Relaxed structures: BiNbO4

In BiNbO4, every Bi atom was replaced by As, Y or Sb. Each began in the structure of BiNbO4, and the atoms and the lattice relaxed within its symmetry.

SbNbO4 (Pnna), relaxed in PBEsol:
{"group": "Pnna", "cell": {"a": 5.574, "b": 11.817, "c": 4.956}, "sites": [["Nb", "4d", 0.1313, 0.75, 0.25], ["O", "8e", 0.0771, 0.5956, 0.0815], ["O", "8e", 0.1572, 0.1971, 0.9899], ["Sb", "4c", 0.25, 0, 0.6991]]}

YNbO4 (Pnna), held on the lattice of BiNbO4, relaxed in PBEsol:
{"group": "Pnna", "cell": {"a": 5.693, "b": 11.659, "c": 4.992}, "sites": [["Nb", "4d", 0.1318, 0.75, 0.25], ["O", "8e", 0.0486, 0.6091, 0.0613], ["O", "8e", 0.1767, 0.1738, 0.9987], ["Y", "4c", 0.25, 0, 0.7101]]}
